Relaxed structures: MgCd3Se2Te2

In MgCd3Se2Te2, one Se atom in 12 (site 1 of 4) was replaced by S, Cl or As. All runs used one cell of 48 atoms, in which the atoms and the lattice relaxed.

MgCd3Se2Te2 (P3m1), relaxed in r2SCAN:
{"group": "P3m1", "cell": {"a": 4.467, "c": 29.163}, "sites": [["Cd", "1b", "1/3", "2/3", 0.1374], ["Cd", "1b", "1/3", "2/3", 0.3735], ["Cd", "1b", "1/3", "2/3", 0.6265], ["Cd", "1c", "2/3", "1/3", 0.0037], ["Cd", "1c", "2/3", "1/3", 0.2554], ["Cd", "1c", "2/3", "1/3", 0.4919], ["Mg", "1b", "1/3", "2/3", 0.8704], ["Mg", "1c", "2/3", "1/3", 0.7402], ["Se", "1b", "1/3", "2/3", 0.2285], ["Se", "1b", "1/3", "2/3", 0.465], ["Se", "1b", "1/3", "2/3", 0.7176], ["Se", "1c", "2/3", "1/3", 0.3468], ["Te", "1b", "1/3", "2/3", 0.9665], ["Te", "1c", "2/3", "1/3", 0.1007], ["Te", "1c", "2/3", "1/3", 0.5895], ["Te", "1c", "2/3", "1/3", 0.8364]]}

MgCd3Se2Te2 (P3m1), relaxed in HSEsol:
{"group": "P3m1", "cell": {"a": 4.421, "c": 28.857}, "sites": [["Cd", "1b", "1/3", "2/3", 0.374], ["Cd", "1b", "1/3", "2/3", 0.6265], ["Cd", "1b", "1/3", "2/3", 0.8625], ["Cd", "1c", "2/3", "1/3", 0.5083], ["Cd", "1c", "2/3", "1/3", 0.7446], ["Cd", "1c", "2/3", "1/3", 0.9958], ["Mg", "1b", "1/3", "2/3", 0.1292], ["Mg", "1c", "2/3", "1/3", 0.2602], ["Se", "1b", "1/3", "2/3", 0.283], ["Se", "1b", "1/3", "2/3", 0.5351], ["Se", "1b", "1/3", "2/3", 0.7714], ["Se", "1c", "2/3", "1/3", 0.6532], ["Te", "1b", "1/3", "2/3", 0.0327], ["Te", "1c", "2/3", "1/3", 0.1637], ["Te", "1c", "2/3", "1/3", 0.4108], ["Te", "1c", "2/3", "1/3", 0.899]]}

MgCd3Se2Te2 (P3m1), relaxed in HSE06:
{"group": "P3m1", "cell": {"a": 4.471, "c": 29.198}, "sites": [["Cd", "1b", "1/3", "2/3", 0.1369], ["Cd", "1b", "1/3", "2/3", 0.3737], ["Cd", "1b", "1/3", "2/3", 0.6267], ["Cd", "1c", "2/3", "1/3", 0.0033], ["Cd", "1c", "2/3", "1/3", 0.2552], ["Cd", "1c", "2/3", "1/3", 0.4923], ["Mg", "1b", "1/3", "2/3", 0.8704], ["Mg", "1c", "2/3", "1/3", 0.7405], ["Se", "1b", "1/3", "2/3", 0.2281], ["Se", "1b", "1/3", "2/3", 0.4652], ["Se", "1b", "1/3", "2/3", 0.7178], ["Se", "1c", "2/3", "1/3", 0.3467], ["Te", "1b", "1/3", "2/3", 0.9664], ["Te", "1c", "2/3", "1/3", 0.1003], ["Te", "1c", "2/3", "1/3", 0.5899], ["Te", "1c", "2/3", "1/3", 0.8366]]}

S substituting for Se (site 1 of 4) in MgCd3Se2Te2 (P3m1), 1 in 12, relaxed in r2SCAN:
{"group": "P31m", "cell": {"a": 7.724, "c": 29.116}, "sites": [["Cd", "1a", 0, 0, 0.1408], ["Cd", "1a", 0, 0, 0.3736], ["Cd", "1a", 0, 0, 0.6262], ["Cd", "2b", "1/3", "2/3", 0.1378], ["Cd", "2b", "1/3", "2/3", 0.3719], ["Cd", "2b", "1/3", "2/3", 0.6264], ["Cd", "3c", 0, 0.6657, 0.4913], ["Cd", "3c", 0, 0.6678, 0.0047], ["Cd", "3c", 0, 0.6765, 0.254], ["Mg", "1a", 0, 0, 0.8706], ["Mg", "2b", "1/3", "2/3", 0.8712], ["Mg", "3c", 0, 0.6666, 0.7404], ["S", "1a", 0, 0, 0.2287], ["Se", "1a", 0, 0, 0.4649], ["Se", "1a", 0, 0, 0.7175], ["Se", "2b", "1/3", "2/3", 0.229], ["Se", "2b", "1/3", "2/3", 0.4637], ["Se", "2b", "1/3", "2/3", 0.7176], ["Se", "3c", 0, 0.6684, 0.3456], ["Te", "1a", 0, 0, 0.9668], ["Te", "2b", "1/3", "2/3", 0.9675], ["Te", "3c", 0, 0.6662, 0.8368], ["Te", "3c", 0, 0.6664, 0.589], ["Te", "3c", 0, 0.6692, 0.1018]]}

S substituting for Se (site 1 of 4) in MgCd3Se2Te2 (P3m1), 1 in 12, relaxed in PBEsol:
{"group": "P31m", "cell": {"a": 7.663, "c": 28.868}, "sites": [["Cd", "1a", 0, 0, 0.1411], ["Cd", "1a", 0, 0, 0.3736], ["Cd", "1a", 0, 0, 0.6256], ["Cd", "2b", "1/3", "2/3", 0.138], ["Cd", "2b", "1/3", "2/3", 0.3718], ["Cd", "2b", "1/3", "2/3", 0.6258], ["Cd", "3c", 0, 0.6656, 0.4911], ["Cd", "3c", 0, 0.6679, 0.0054], ["Cd", "3c", 0, 0.6768, 0.2539], ["Mg", "1a", 0, 0, 0.8709], ["Mg", "2b", "1/3", "2/3", 0.8717], ["Mg", "3c", 0, 0.6666, 0.7396], ["S", "1a", 0, 0, 0.2288], ["Se", "1a", 0, 0, 0.465], ["Se", "1a", 0, 0, 0.7169], ["Se", "2b", "1/3", "2/3", 0.2292], ["Se", "2b", "1/3", "2/3", 0.4637], ["Se", "2b", "1/3", "2/3", 0.717], ["Se", "3c", 0, 0.6684, 0.3456], ["Te", "1a", 0, 0, 0.9676], ["Te", "2b", "1/3", "2/3", 0.9685], ["Te", "3c", 0, 0.6661, 0.8364], ["Te", "3c", 0, 0.6664, 0.5887], ["Te", "3c", 0, 0.6692, 0.1023]]}

S substituting for Se (site 1 of 4) in MgCd3Se2Te2 (P3m1), 1 in 12, relaxed in HSEsol:
{"group": "P31m", "cell": {"a": 7.643, "c": 28.811}, "sites": [["Cd", "1a", 0, 0, 0.141], ["Cd", "1a", 0, 0, 0.3735], ["Cd", "1a", 0, 0, 0.6257], ["Cd", "2b", "1/3", "2/3", 0.1379], ["Cd", "2b", "1/3", "2/3", 0.3719], ["Cd", "2b", "1/3", "2/3", 0.6259], ["Cd", "3c", 0, 0.6657, 0.4911], ["Cd", "3c", 0, 0.6679, 0.0052], ["Cd", "3c", 0, 0.6765, 0.254], ["Mg", "1a", 0, 0, 0.871], ["Mg", "2b", "1/3", "2/3", 0.8717], ["Mg", "3c", 0, 0.6666, 0.7399], ["S", "1a", 0, 0, 0.2287], ["Se", "1a", 0, 0, 0.4649], ["Se", "1a", 0, 0, 0.7169], ["Se", "2b", "1/3", "2/3", 0.2291], ["Se", "2b", "1/3", "2/3", 0.4637], ["Se", "2b", "1/3", "2/3", 0.717], ["Se", "3c", 0, 0.6683, 0.3456], ["Te", "1a", 0, 0, 0.9675], ["Te", "2b", "1/3", "2/3", 0.9683], ["Te", "3c", 0, 0.6661, 0.8366], ["Te", "3c", 0, 0.6664, 0.5887], ["Te", "3c", 0, 0.6692, 0.1021]]}

S substituting for Se (site 1 of 4) in MgCd3Se2Te2 (P3m1), 1 in 12, relaxed in HSE06:
{"group": "P31m", "cell": {"a": 7.731, "c": 29.149}, "sites": [["Cd", "1a", 0, 0, 0.1403], ["Cd", "1a", 0, 0, 0.3737], ["Cd", "1a", 0, 0, 0.6264], ["Cd", "2b", "1/3", "2/3", 0.1373], ["Cd", "2b", "1/3", "2/3", 0.3722], ["Cd", "2b", "1/3", "2/3", 0.6266], ["Cd", "3c", 0, 0.6658, 0.4917], ["Cd", "3c", 0, 0.6678, 0.0043], ["Cd", "3c", 0, 0.6764, 0.2539], ["Mg", "1a", 0, 0, 0.8705], ["Mg", "2b", "1/3", "2/3", 0.8712], ["Mg", "3c", 0, 0.6666, 0.7407], ["S", "1a", 0, 0, 0.2282], ["Se", "1a", 0, 0, 0.4651], ["Se", "1a", 0, 0, 0.7177], ["Se", "2b", "1/3", "2/3", 0.2285], ["Se", "2b", "1/3", "2/3", 0.464], ["Se", "2b", "1/3", "2/3", 0.7178], ["Se", "3c", 0, 0.6683, 0.3455], ["Te", "1a", 0, 0, 0.9667], ["Te", "2b", "1/3", "2/3", 0.9674], ["Te", "3c", 0, 0.6662, 0.8369], ["Te", "3c", 0, 0.6664, 0.5894], ["Te", "3c", 0, 0.6692, 0.1014]]}

Cl substituting for Se (site 1 of 4) in MgCd3Se2Te2 (P3m1), 1 in 12, spin-polarized, relaxed in r2SCAN:
{"group": "P31m", "cell": {"a": 7.772, "c": 29.194}, "sites": [["Cd", "1a", 0, 0, 0.1329], ["Cd", "1a", 0, 0, 0.3753], ["Cd", "1a", 0, 0, 0.6269], ["Cd", "2b", "1/3", "2/3", 0.1363], ["Cd", "2b", "1/3", "2/3", 0.3748], ["Cd", "2b", "1/3", "2/3", 0.6269], ["Cd", "3c", 0, 0.649, 0.2573], ["Cd", "3c", 0, 0.6663, 0.4926], ["Cd", "3c", 0, 0.6673, 0.0022], ["Cl", "1a", 0, 0, 0.2258], ["Mg", "1a", 0, 0, 0.8692], ["Mg", "2b", "1/3", "2/3", 0.8696], ["Mg", "3c", 0, 0.6666, 0.7399], ["Se", "1a", 0, 0, 0.4663], ["Se", "1a", 0, 0, 0.7184], ["Se", "2b", "1/3", "2/3", 0.2268], ["Se", "2b", "1/3", "2/3", 0.466], ["Se", "2b", "1/3", "2/3", 0.7183], ["Se", "3c", 0, 0.6683, 0.3475], ["Te", "1a", 0, 0, 0.9658], ["Te", "2b", "1/3", "2/3", 0.9662], ["Te", "3c", 0, 0.6652, 0.0998], ["Te", "3c", 0, 0.6664, 0.8366], ["Te", "3c", 0, 0.6666, 0.5906]]}

Cl substituting for Se (site 1 of 4) in MgCd3Se2Te2 (P3m1), 1 in 12, spin-polarized, relaxed in PBEsol:
{"group": "P31m", "cell": {"a": 7.72, "c": 28.864}, "sites": [["Cd", "1a", 0, 0, 0.1341], ["Cd", "1a", 0, 0, 0.3752], ["Cd", "1a", 0, 0, 0.626], ["Cd", "2b", "1/3", "2/3", 0.1362], ["Cd", "2b", "1/3", "2/3", 0.3746], ["Cd", "2b", "1/3", "2/3", 0.626], ["Cd", "3c", 0, 0.6477, 0.2578], ["Cd", "3c", 0, 0.6663, 0.4919], ["Cd", "3c", 0, 0.6678, 0.0028], ["Cl", "1a", 0, 0, 0.2269], ["Mg", "1a", 0, 0, 0.8692], ["Mg", "2b", "1/3", "2/3", 0.8699], ["Mg", "3c", 0, 0.6665, 0.7387], ["Se", "1a", 0, 0, 0.4665], ["Se", "1a", 0, 0, 0.7177], ["Se", "2b", "1/3", "2/3", 0.2271], ["Se", "2b", "1/3", "2/3", 0.4661], ["Se", "2b", "1/3", "2/3", 0.7176], ["Se", "3c", 0, 0.6684, 0.3479], ["Te", "1a", 0, 0, 0.9666], ["Te", "2b", "1/3", "2/3", 0.9674], ["Te", "3c", 0, 0.6659, 0.1006], ["Te", "3c", 0, 0.6661, 0.8362], ["Te", "3c", 0, 0.6667, 0.59]]}

As substituting for Se (site 1 of 4) in MgCd3Se2Te2 (P3m1), 1 in 12, relaxed in r2SCAN:
{"group": "P31m", "cell": {"a": 7.707, "c": 29.313}, "sites": [["As", "1a", 0, 0, 0.229], ["Cd", "1a", 0, 0, 0.1418], ["Cd", "1a", 0, 0, 0.372], ["Cd", "1a", 0, 0, 0.6267], ["Cd", "2b", "1/3", "2/3", 0.1395], ["Cd", "2b", "1/3", "2/3", 0.3735], ["Cd", "2b", "1/3", "2/3", 0.6266], ["Cd", "3c", 0, 0.6655, 0.0045], ["Cd", "3c", 0, 0.6676, 0.4909], ["Cd", "3c", 0, 0.6764, 0.255], ["Mg", "1a", 0, 0, 0.8705], ["Mg", "2b", "1/3", "2/3", 0.8699], ["Mg", "3c", 0, 0.6667, 0.74], ["Se", "1a", 0, 0, 0.4644], ["Se", "1a", 0, 0, 0.7174], ["Se", "2b", "1/3", "2/3", 0.2292], ["Se", "2b", "1/3", "2/3", 0.4654], ["Se", "2b", "1/3", "2/3", 0.7173], ["Se", "3c", 0, 0.6647, 0.3473], ["Te", "1a", 0, 0, 0.9663], ["Te", "2b", "1/3", "2/3", 0.9656], ["Te", "3c", 0, 0.6669, 0.5891], ["Te", "3c", 0, 0.6671, 0.8359], ["Te", "3c", 0, 0.6675, 0.1]]}

As substituting for Se (site 1 of 4) in MgCd3Se2Te2 (P3m1), 1 in 12, relaxed in PBEsol:
{"group": "P31m", "cell": {"a": 7.644, "c": 29.075}, "sites": [["As", "1a", 0, 0, 0.2292], ["Cd", "1a", 0, 0, 0.1418], ["Cd", "1a", 0, 0, 0.3717], ["Cd", "1a", 0, 0, 0.6263], ["Cd", "2b", "1/3", "2/3", 0.1396], ["Cd", "2b", "1/3", "2/3", 0.3736], ["Cd", "2b", "1/3", "2/3", 0.6261], ["Cd", "3c", 0, 0.6652, 0.0052], ["Cd", "3c", 0, 0.6678, 0.4908], ["Cd", "3c", 0, 0.6756, 0.2549], ["Mg", "1a", 0, 0, 0.8712], ["Mg", "2b", "1/3", "2/3", 0.8703], ["Mg", "3c", 0, 0.6667, 0.7393], ["Se", "1a", 0, 0, 0.4641], ["Se", "1a", 0, 0, 0.7168], ["Se", "2b", "1/3", "2/3", 0.2294], ["Se", "2b", "1/3", "2/3", 0.4653], ["Se", "2b", "1/3", "2/3", 0.7167], ["Se", "3c", 0, 0.6646, 0.3472], ["Te", "1a", 0, 0, 0.9674], ["Te", "2b", "1/3", "2/3", 0.9665], ["Te", "3c", 0, 0.6669, 0.5887], ["Te", "3c", 0, 0.6673, 0.8355], ["Te", "3c", 0, 0.6676, 0.1006]]}

As substituting for Se (site 1 of 4) in MgCd3Se2Te2 (P3m1), 1 in 12, relaxed in HSE06:
{"group": "P31m", "cell": {"a": 7.718, "c": 29.331}, "sites": [["As", "1a", 0, 0, 0.2281], ["Cd", "1a", 0, 0, 0.1411], ["Cd", "1a", 0, 0, 0.3729], ["Cd", "1a", 0, 0, 0.6269], ["Cd", "2b", "1/3", "2/3", 0.1389], ["Cd", "2b", "1/3", "2/3", 0.3741], ["Cd", "2b", "1/3", "2/3", 0.6268], ["Cd", "3c", 0, 0.666, 0.0034], ["Cd", "3c", 0, 0.6674, 0.492], ["Cd", "3c", 0, 0.6759, 0.2553], ["Mg", "1a", 0, 0, 0.87], ["Mg", "2b", "1/3", "2/3", 0.8697], ["Mg", "3c", 0, 0.6667, 0.7402], ["Se", "1a", 0, 0, 0.4649], ["Se", "1a", 0, 0, 0.7177], ["Se", "2b", "1/3", "2/3", 0.2284], ["Se", "2b", "1/3", "2/3", 0.4657], ["Se", "2b", "1/3", "2/3", 0.7176], ["Se", "3c", 0, 0.6649, 0.3472], ["Te", "1a", 0, 0, 0.9659], ["Te", "2b", "1/3", "2/3", 0.9655], ["Te", "3c", 0, 0.6669, 0.5898], ["Te", "3c", 0, 0.6669, 0.836], ["Te", "3c", 0, 0.6673, 0.0994]]}
